Computed properties of CdCuB4H16 (Cmm2)

This crystal was modelled from MgB2H8 (P42nm) by replacing 50% of the Mg by Cd in an ordered pattern, then replacing Mg by Cu.

How was it computed?
VASP relaxed the cell in PBEsol, with PBE PAW potentials (H, B, Cu, Cd), a 520 eV cutoff, Gaussian smearing of 0.1 eV. A copy was also relaxed with the machine-learned potential PET-OMat-S.

Computing times, on virtual CPUs of a shared Intel Xeon server
Method | k-points | One run
PBEsol (VASP) | 6×6×6 | 4.2 min on 1 CPU
PET-OMat-S | n/a | under 1 s on 1 CPU
One run is the wall time to compute the 22-atom cell from scratch, at fixed geometry with those k-points, plus any analysis of its bands, orbitals and charges, which differs between methods.

The density of states is a broadened average over interpolated bands, and can be 20% or more from the value at the Fermi level itself.

What does the calculation predict?
Formation energy (eV/atom): PBEsol gives 0.074, PET-OMat-S gives 0.033
Volume per atom (Å³): PBEsol gives 8.01, PET-OMat-S gives 8.87
Density of states within 0.4 eV of E_F (states/eV per atom): PBEsol gives 0.15

It has no band gap in PBEsol, and the states at the Fermi level are mainly Cu d, B p and H s.

What is known of its stability?
At 0 K, PET-OMat-S finds it unstable, with imaginary vibration at the zone centre (down to 243i cm⁻¹). In PBEsol it is unstable against its elements.

Where are the atoms?
data_CdCuB4H16
_symmetry_space_group_name_H-M 'Cmm2'
_symmetry_Int_Tables_number 35
_cell_length_a 7.553
_cell_length_b 8.043
_cell_length_c 5.803
_cell_angle_alpha 90
_cell_angle_beta 90
_cell_angle_gamma 90
loop_
_atom_site_label
_atom_site_fract_x
_atom_site_fract_y
_atom_site_fract_z
H1 0.1382 0.1551 0.1615
H2 0.3055 0.1333 0.6795
H3 0 0.3596 0.1866
H4 0.1084 0 0.7491
H5 0 0.1813 0.4575
H6 0.3411 0 0.969
B1 0 0.2116 0.2528
B2 0.2774 0 0.78
Cd1 0 0.5 0.4728
Cu1 0 0 0.0039